Computed properties of Pt2PdB (Imma)

The starting structure is a calculated one, made by putting other elements into a structure from the Materials Project or the Crystallography Open Database and relaxing it with the learned potential PET-OMat.

The geometry is from r2SCAN (our DFT code, 500 eV cutoff) under symmetry constraints. Values from the hybrid HSE06 (our DFT code), PBEsol (our DFT code) and the machine-learned potential PET-MAD-S 1.6 follow a separate relaxation.

Computing times, on virtual CPUs of a shared AMD EPYC server
Method | k-points | One run
r2SCAN (our DFT code) | 9×9×9 | 98 s on 1 CPU
r2SCAN (GPAW) | 9×9×9 | not given
PBEsol (our DFT code) | 9×9×9 | 60 s on 1 CPU
MS-PBEl (VASP) | 9×9×9 | not given
r2SCAN+SOC (our DFT code) | 9×9×9 | 1.7 min on 2 CPUs
HSE06 (our DFT code) | 7×7×7 | 56 s on 6 CPUs
HSE12s (our DFT code) | 7×7×7 | 71 s on 6 CPUs
PET-MAD-S 1.6 | n/a | under 1 s on 1 CPU
One run is the wall time to compute the 8-atom cell from scratch, at fixed geometry with those k-points, plus any analysis of its bands, orbitals and charges, which differs between methods.

HSE06 tends to make a metal's bands too wide and its moments too large, so a GGA is often nearer to measurement. The density of states is a broadened average over interpolated bands, and can be 20% or more from the value at the Fermi level itself.

Property | r2SCAN | HSE06 | PBEsol | PET-MAD-S 1.6
Formation energy (eV/atom) | −0.209 | −0.287 | −0.192 | −0.214
Volume per atom (Å³) | 13.54 | 13.51 | 13.16 | 13.53
Bulk modulus (GPa) | n/a | n/a | 220 | 169
Density of states within 0.4 eV of E_F (states/eV per atom) | 0.49 | 0.36 | 0.54 | n/a
Shear modulus (GPa) | n/a | n/a | 48 | 42
Debye temperature from elasticity (K) | n/a | n/a | 248 | 232

It has no band gap in r2SCAN, and the states at the Fermi level are mainly Pt d and Pd d. It has none in HSE06 or HSE12s either.

At 0 K, PBEsol finds no imaginary vibration at the zone centre.

The crystal is orthorhombic, Imma (No. 74), with a = 5.536 Å, b = 7.662 Å, c = 5.106 Å. Its sites are B 4e (0, 1/4, 0.591); Pd 4e (0, 1/4, 0.192); Pt 8g (1/4, 0.068, 3/4).